Relaxed structures: Al4SbAs3

In Al4SbAs3, every As atom was replaced by N or P. Each began in the structure of Al4SbAs3, and the atoms and the lattice relaxed within its symmetry.

Al4SbAs3 (P21), relaxed in HSE06 (our DFT code):
{"group": "P2_1", "cell": {"a": 7.1, "b": 7.099, "c": 7.1, "beta": 90.13}, "sites": [["Al", "2a", 0.1538, 0.1596, 0.9013], ["Al", "2a", 0.1784, 0.3322, 0.3989], ["Al", "2a", 0.3502, 0.8562, 0.4017], ["Al", "2a", 0.3505, 0.6576, 0.9267], ["As", "2a", 0.1446, 0.862, 0.1072], ["As", "2a", 0.3575, 0.3507, 0.0993], ["As", "2a", 0.3651, 0.1421, 0.6127], ["Sb", "2a", 0.1445, 0.6395, 0.6114]]}

Al4SbAs3 (P21), relaxed in r2SCAN+D3(BJ)-ATM (our DFT code):
{"group": "P2_1", "cell": {"a": 7.087, "b": 7.085, "c": 7.087, "beta": 90.12}, "sites": [["Al", "2a", 0.0736, 0.8425, 0.6491], ["Al", "2a", 0.0987, 0.3411, 0.8461], ["Al", "2a", 0.3983, 0.667, 0.1782], ["Al", "2a", 0.4012, 0.1439, 0.3508], ["As", "2a", 0.0987, 0.6494, 0.3571], ["As", "2a", 0.1068, 0.1389, 0.1449], ["As", "2a", 0.3883, 0.3574, 0.6359], ["Sb", "2a", 0.3888, 0.8598, 0.8552]]}

Al4SbAs3 (P21), relaxed in MS1 (VASP):
{"group": "P2_1", "cell": {"a": 7.129, "b": 7.126, "c": 7.13, "beta": 90.01}, "sites": [["Al", "2a", 0.1534, 0.1592, 0.9007], ["Al", "2a", 0.1781, 0.3327, 0.3978], ["Al", "2a", 0.3506, 0.8568, 0.4014], ["Al", "2a", 0.3512, 0.6571, 0.9266], ["As", "2a", 0.1451, 0.8616, 0.1069], ["As", "2a", 0.3569, 0.35, 0.0983], ["As", "2a", 0.3642, 0.1432, 0.6116], ["Sb", "2a", 0.1446, 0.6394, 0.6117]]}

Al4SbAs3 (P21), relaxed in HISS (our DFT code):
{"group": "P2_1", "cell": {"a": 7.081, "b": 7.079, "c": 7.081, "beta": 90.12}, "sites": [["Al", "2a", 0.0733, 0.8423, 0.6497], ["Al", "2a", 0.0982, 0.3402, 0.8455], ["Al", "2a", 0.3987, 0.6676, 0.1779], ["Al", "2a", 0.4022, 0.1446, 0.3499], ["As", "2a", 0.0991, 0.6494, 0.3573], ["As", "2a", 0.1067, 0.1388, 0.1452], ["As", "2a", 0.3886, 0.357, 0.636], ["Sb", "2a", 0.3889, 0.8602, 0.8551]]}

Al4SbN3 (P21), relaxed in HSE06 (our DFT code):
{"group": "P2_1", "cell": {"a": 6.099, "b": 5.489, "c": 7.06, "beta": 105.22}, "sites": [["Al", "2a", 0.1108, 0.1296, 0.9537], ["Al", "2a", 0.2884, 0.8374, 0.3853], ["Al", "2a", 0.3539, 0.6557, 0.9707], ["Al", "2a", 0.3663, 0.3297, 0.3323], ["N", "2a", 0.1679, 0.8235, 0.1127], ["N", "2a", 0.3767, 0.3219, 0.0591], ["N", "2a", 0.4963, 0.5824, 0.4971], ["Sb", "2a", 0.0625, 0.8199, 0.6559]]}

Al4SbN3 (P21), relaxed in PBEsol (our DFT code):
{"group": "P2_1", "cell": {"a": 6.105, "b": 5.497, "c": 7.071, "beta": 105.24}, "sites": [["Al", "2a", 0.1104, 0.1287, 0.9523], ["Al", "2a", 0.2879, 0.8394, 0.3842], ["Al", "2a", 0.3537, 0.6547, 0.9692], ["Al", "2a", 0.3662, 0.3312, 0.3311], ["N", "2a", 0.1679, 0.8234, 0.1112], ["N", "2a", 0.3768, 0.3214, 0.0584], ["N", "2a", 0.4961, 0.584, 0.4968], ["Sb", "2a", 0.0611, 0.8172, 0.6536]]}

Al4SbN3 (P21), relaxed in r2SCAN (our DFT code):
{"group": "P2_1", "cell": {"a": 6.113, "b": 5.502, "c": 7.066, "beta": 105.21}, "sites": [["Al", "2a", 0.1113, 0.1294, 0.9534], ["Al", "2a", 0.2891, 0.8377, 0.3854], ["Al", "2a", 0.3538, 0.656, 0.9708], ["Al", "2a", 0.3655, 0.3296, 0.3327], ["N", "2a", 0.1677, 0.8232, 0.1128], ["N", "2a", 0.3766, 0.3219, 0.0591], ["N", "2a", 0.4963, 0.5825, 0.4969], ["Sb", "2a", 0.0627, 0.8197, 0.6557]]}

Al4SbN3 (P21), relaxed in r2SCAN+D3(BJ)-ATM (our DFT code):
{"group": "P2_1", "cell": {"a": 6.093, "b": 5.487, "c": 7.042, "beta": 105.18}, "sites": [["Al", "2a", 0.1111, 0.1292, 0.9528], ["Al", "2a", 0.2887, 0.8382, 0.3853], ["Al", "2a", 0.3537, 0.6557, 0.9703], ["Al", "2a", 0.3654, 0.3299, 0.3324], ["N", "2a", 0.1676, 0.8233, 0.1125], ["N", "2a", 0.3766, 0.3218, 0.0587], ["N", "2a", 0.4963, 0.5829, 0.4968], ["Sb", "2a", 0.0623, 0.819, 0.6551]]}

Al4SbN3 (P21), relaxed in MS1 (VASP):
{"group": "P2_1", "cell": {"a": 6.124, "b": 5.501, "c": 7.076, "beta": 105.24}, "sites": [["Al", "2a", 0.1115, 0.1311, 0.9536], ["Al", "2a", 0.2884, 0.8371, 0.3846], ["Al", "2a", 0.3534, 0.6552, 0.9701], ["Al", "2a", 0.367, 0.3285, 0.3326], ["N", "2a", 0.1678, 0.8241, 0.1117], ["N", "2a", 0.3778, 0.3221, 0.0595], ["N", "2a", 0.4958, 0.5817, 0.4968], ["Sb", "2a", 0.062, 0.8203, 0.6547]]}

Al4SbP3 (P21), relaxed in HSE06 (our DFT code):
{"group": "P2_1", "cell": {"a": 6.901, "b": 6.895, "c": 6.902, "beta": 90.26}, "sites": [["Al", "2a", 0.0634, 0.8419, 0.6458], ["Al", "2a", 0.1013, 0.3394, 0.8473], ["Al", "2a", 0.395, 0.6718, 0.1896], ["Al", "2a", 0.3997, 0.1388, 0.353], ["P", "2a", 0.0952, 0.6521, 0.3574], ["P", "2a", 0.1068, 0.137, 0.1463], ["P", "2a", 0.3862, 0.3575, 0.6318], ["Sb", "2a", 0.3861, 0.8616, 0.8558]]}

Al4SbP3 (P21), relaxed in PBEsol (our DFT code):
{"group": "P2_1", "cell": {"a": 6.88, "b": 6.87, "c": 6.88, "beta": 90.36}, "sites": [["Al", "2a", 0.0624, 0.8416, 0.6451], ["Al", "2a", 0.1035, 0.3411, 0.8496], ["Al", "2a", 0.3954, 0.6721, 0.1919], ["Al", "2a", 0.3976, 0.1364, 0.3546], ["P", "2a", 0.0944, 0.6525, 0.3569], ["P", "2a", 0.1079, 0.1351, 0.1447], ["P", "2a", 0.383, 0.3599, 0.6288], ["Sb", "2a", 0.3857, 0.8612, 0.8563]]}

Al4SbP3 (P21), relaxed in r2SCAN (our DFT code):
{"group": "P2_1", "cell": {"a": 6.925, "b": 6.918, "c": 6.927, "beta": 90.22}, "sites": [["Al", "2a", 0.0641, 0.8416, 0.6459], ["Al", "2a", 0.1007, 0.3396, 0.8464], ["Al", "2a", 0.3944, 0.671, 0.1888], ["Al", "2a", 0.3999, 0.1398, 0.3532], ["P", "2a", 0.0949, 0.6519, 0.3572], ["P", "2a", 0.1065, 0.1382, 0.1469], ["P", "2a", 0.388, 0.3567, 0.6335], ["Sb", "2a", 0.3863, 0.8611, 0.8556]]}

Al4SbP3 (P21), relaxed in r2SCAN+D3(BJ)-ATM (our DFT code):
{"group": "P2_1", "cell": {"a": 6.895, "b": 6.888, "c": 6.897, "beta": 90.25}, "sites": [["Al", "2a", 0.064, 0.8418, 0.6456], ["Al", "2a", 0.1011, 0.3401, 0.847], ["Al", "2a", 0.3945, 0.6709, 0.189], ["Al", "2a", 0.3993, 0.1392, 0.3536], ["P", "2a", 0.0949, 0.652, 0.3572], ["P", "2a", 0.1067, 0.1379, 0.1465], ["P", "2a", 0.3873, 0.3572, 0.6329], ["Sb", "2a", 0.3862, 0.8609, 0.8556]]}

Al4SbP3 (P21), relaxed in MS1 (VASP):
{"group": "P2_1", "cell": {"a": 6.926, "b": 6.918, "c": 6.928, "beta": 90.09}, "sites": [["Al", "2a", 0.1524, 0.1602, 0.898], ["Al", "2a", 0.1889, 0.3286, 0.3931], ["Al", "2a", 0.3539, 0.8623, 0.3991], ["Al", "2a", 0.3551, 0.6572, 0.9363], ["P", "2a", 0.1473, 0.8619, 0.1061], ["P", "2a", 0.3566, 0.3468, 0.0936], ["P", "2a", 0.3663, 0.1445, 0.6116], ["Sb", "2a", 0.145, 0.6385, 0.6137]]}

Al4SbP3 (P21), relaxed in HISS (our DFT code):
{"group": "P2_1", "cell": {"a": 6.886, "b": 6.882, "c": 6.887, "beta": 90.22}, "sites": [["Al", "2a", 0.0636, 0.8418, 0.6462], ["Al", "2a", 0.1003, 0.3389, 0.8463], ["Al", "2a", 0.395, 0.6716, 0.1885], ["Al", "2a", 0.4005, 0.1397, 0.3526], ["P", "2a", 0.0955, 0.6521, 0.3574], ["P", "2a", 0.1066, 0.1379, 0.1469], ["P", "2a", 0.3874, 0.3566, 0.6331], ["Sb", "2a", 0.3862, 0.8614, 0.8554]]}

Al4SbP3 (P21), held on the lattice of Al4SbAs3, relaxed in HSE06 (our DFT code):
{"group": "P2_1", "cell": {"a": 7.1, "b": 7.098, "c": 7.1, "beta": 90.13}, "sites": [["Al", "2a", 0.1572, 0.1641, 0.902], ["Al", "2a", 0.1888, 0.3272, 0.3951], ["Al", "2a", 0.3502, 0.8572, 0.4038], ["Al", "2a", 0.3522, 0.6594, 0.9369], ["P", "2a", 0.149, 0.8606, 0.1058], ["P", "2a", 0.3576, 0.3479, 0.0951], ["P", "2a", 0.365, 0.1458, 0.6092], ["Sb", "2a", 0.1447, 0.6377, 0.6138]]}

Al4SbP3 (P21), held on the lattice of Al4SbAs3, relaxed in PBEsol (our DFT code):
{"group": "P2_1", "cell": {"a": 7.079, "b": 7.075, "c": 7.08, "beta": 90.17}, "sites": [["Al", "2a", 0.1555, 0.1631, 0.9006], ["Al", "2a", 0.1905, 0.3272, 0.3951], ["Al", "2a", 0.351, 0.8586, 0.4026], ["Al", "2a", 0.3532, 0.6595, 0.9379], ["P", "2a", 0.1476, 0.8623, 0.107], ["P", "2a", 0.3578, 0.3481, 0.095], ["P", "2a", 0.3672, 0.144, 0.6116], ["Sb", "2a", 0.1438, 0.6371, 0.615]]}

Al4SbP3 (P21), held on the lattice of Al4SbAs3, relaxed in r2SCAN (our DFT code):
{"group": "P2_1", "cell": {"a": 7.119, "b": 7.117, "c": 7.12, "beta": 90.09}, "sites": [["Al", "2a", 0.0637, 0.8405, 0.6477], ["Al", "2a", 0.0977, 0.3365, 0.8423], ["Al", "2a", 0.3948, 0.6721, 0.1883], ["Al", "2a", 0.4037, 0.1433, 0.3506], ["P", "2a", 0.0947, 0.6522, 0.3571], ["P", "2a", 0.1055, 0.1405, 0.1496], ["P", "2a", 0.3922, 0.3536, 0.6361], ["Sb", "2a", 0.3866, 0.8614, 0.8549]]}

Al4SbP3 (P21), held on the lattice of Al4SbAs3, relaxed in r2SCAN+D3(BJ)-ATM (our DFT code):
{"group": "P2_1", "cell": {"a": 7.087, "b": 7.085, "c": 7.087, "beta": 90.11}, "sites": [["Al", "2a", 0.0638, 0.8407, 0.6474], ["Al", "2a", 0.0981, 0.3369, 0.8429], ["Al", "2a", 0.3948, 0.6718, 0.1883], ["Al", "2a", 0.4031, 0.1428, 0.351], ["P", "2a", 0.0948, 0.6521, 0.3572], ["P", "2a", 0.1056, 0.1401, 0.1492], ["P", "2a", 0.3915, 0.3541, 0.6358], ["Sb", "2a", 0.3865, 0.8614, 0.855]]}

Al4SbP3 (P21), held on the lattice of Al4SbAs3, relaxed in MS1 (VASP):
{"group": "P2_1", "cell": {"a": 7.129, "b": 7.126, "c": 7.13, "beta": 90.02}, "sites": [["Al", "2a", 0.1569, 0.1638, 0.901], ["Al", "2a", 0.188, 0.3275, 0.3932], ["Al", "2a", 0.351, 0.8584, 0.4033], ["Al", "2a", 0.3529, 0.6583, 0.9365], ["P", "2a", 0.15, 0.8596, 0.1048], ["P", "2a", 0.3567, 0.3466, 0.0936], ["P", "2a", 0.3634, 0.1478, 0.607], ["Sb", "2a", 0.1456, 0.638, 0.6131]]}
